Relaxed structures: NbIrGe

In NbIrGe, every Ge atom was replaced by Si or Pb. Each began in the structure of NbIrGe, and the atoms and the lattice relaxed within its symmetry.

NbIrGe (F-43m), relaxed in HSE06 (our DFT code):
{"group": "F-43m", "cell": {"a": 5.963}, "sites": [["Ge", "4b", 0, 0, 0.5], ["Ir", "4c", 0.25, 0.25, 0.25], ["Nb", "4a", 0, 0, 0]]}

NbIrGe (F-43m), relaxed in PBEsol (Quantum ESPRESSO):
{"group": "F-43m", "cell": {"a": 5.955}, "sites": [["Ge", "4b", 0, 0, 0.5], ["Ir", "4c", 0.25, 0.25, 0.25], ["Nb", "4a", 0, 0, 0]]}

NbIrGe (F-43m), relaxed in LDA (GPAW):
{"group": "F-43m", "cell": {"a": 5.911}, "sites": [["Ge", "4b", 0, 0, 0.5], ["Ir", "4c", 0.25, 0.25, 0.25], ["Nb", "4a", 0, 0, 0]]}

NbIrPb (F-43m), relaxed in HSE06 (our DFT code):
{"group": "F-43m", "cell": {"a": 6.257}, "sites": [["Ir", "4c", 0.25, 0.25, 0.25], ["Nb", "4a", 0, 0, 0], ["Pb", "4b", 0, 0, 0.5]]}

NbIrPb (F-43m), relaxed in PBEsol (Quantum ESPRESSO):
{"group": "F-43m", "cell": {"a": 6.248}, "sites": [["Ir", "4c", 0.25, 0.25, 0.25], ["Nb", "4a", 0, 0, 0], ["Pb", "4b", 0, 0, 0.5]]}

NbIrPb (F-43m), relaxed in LDA (GPAW):
{"group": "F-43m", "cell": {"a": 6.2}, "sites": [["Ir", "4c", 0.25, 0.25, 0.25], ["Nb", "4a", 0, 0, 0], ["Pb", "4b", 0, 0, 0.5]]}

NbIrSi (F-43m), held on the lattice of NbIrGe, relaxed in HSE06 (our DFT code):
{"group": "F-43m", "cell": {"a": 5.963}, "sites": [["Ir", "4c", 0.25, 0.25, 0.25], ["Nb", "4a", 0, 0, 0], ["Si", "4b", 0, 0, 0.5]]}

NbIrSi (F-43m), held on the lattice of NbIrGe, relaxed in PBEsol (Quantum ESPRESSO):
{"group": "F-43m", "cell": {"a": 5.955}, "sites": [["Ir", "4c", 0.25, 0.25, 0.25], ["Nb", "4a", 0, 0, 0], ["Si", "4b", 0, 0, 0.5]]}

NbIrSi (F-43m), held on the lattice of NbIrGe, relaxed in r2SCAN (our DFT code):
{"group": "F-43m", "cell": {"a": 5.987}, "sites": [["Ir", "4c", 0.25, 0.25, 0.25], ["Nb", "4a", 0, 0, 0], ["Si", "4b", 0, 0, 0.5]]}

NbIrSi (F-43m), held on the lattice of NbIrGe, relaxed in LDA (GPAW):
{"group": "F-43m", "cell": {"a": 5.911}, "sites": [["Ir", "4c", 0.25, 0.25, 0.25], ["Nb", "4a", 0, 0, 0], ["Si", "4b", 0, 0, 0.5]]}
